Computed properties of Bi7SbTe12 (Pm)

Bi7SbTe12 was modelled from Sb2S3 (Pnma) by replacing 87.5% of the Sb by Bi in an ordered pattern, then replacing S by Te.

The geometry is from r2SCAN+D3(BJ) (VASP, 450 eV cutoff) under symmetry constraints. Single-point runs followed with the hybrid HSE06+D3(BJ) (VASP).

Computing times, on virtual CPUs of a shared Intel Xeon server
Method | k-points | One run
r2SCAN+D3(BJ) (VASP) | 2×5×2 | not given
r2SCAN+D3(BJ) (GPAW) | 2×5×2 | 51 min on 8 CPUs
MN15-L (VASP) | 2×5×2 | not given
r2SCAN+rVV10 (VASP) | 2×5×2 | not given
HSE06+D3(BJ) (VASP) | 1×3×1 | not given
HSE12 (VASP) | 1×3×1 | not given
One run is the wall time to compute the 20-atom cell from scratch, at fixed geometry with those k-points, plus any analysis of its bands, orbitals and charges, which differs between methods.

Spin-orbit coupling is left out of the properties listed below, though the crystal holds Bi, Sb and Te.

The crystal is monoclinic (Pm). Its primitive cell in extended XYZ format, in Å:
20
Lattice="13.0689 0 0.0145 0 4.335 0 0.0159 0 12.3124" pbc="T T T"
Te 0.745 1.084 7.844
Te 12.301 3.251 4.487
Te 5.774 3.251 1.708
Te 7.296 1.084 10.583
Te 2.812 1.084 3.68
Te 10.334 3.251 8.578
Te 3.706 3.251 9.861
Te 9.361 1.084 2.455
Te 4.83 1.084 6.727
Te 8.243 3.251 5.59
Te 1.676 3.251 0.604
Te 11.393 1.084 11.721
Bi 0.216 1.084 2.115
Bi 12.885 3.251 10.291
Bi 6.278 3.251 8.223
Bi 6.795 1.084 4.117
Bi 4.635 1.084 11.796
Bi 8.437 3.251 0.529
Bi 1.911 3.251 5.616
Sb 11.221 1.084 6.743

At 0 K, the machine-learned potential PET-OMAD-S+D3(BJ) finds no imaginary vibration in a supercell of 80 atoms.

Band gap (eV): r2SCAN+D3(BJ) gives 0.71, HSE06+D3(BJ) gives 0.90
Formation energy (eV/atom): r2SCAN+D3(BJ) gives −0.202
Volume per atom (Å³): r2SCAN+D3(BJ) gives 34.88
Harmonic-mean hole mass (m_e): r2SCAN+D3(BJ) gives 0.44

In r2SCAN+D3(BJ) the gap is indirect; the valence edge is mainly Te p; the conduction edge is mainly Bi p and Te p. The machine-learned potential PET-OMAD-S+D3(BJ) disagrees on the volume per atom, giving 30.61 Å³. Rev-vdW-DF2 in the program VASP disagrees on the harmonic-mean hole mass, giving 0.14 m_e.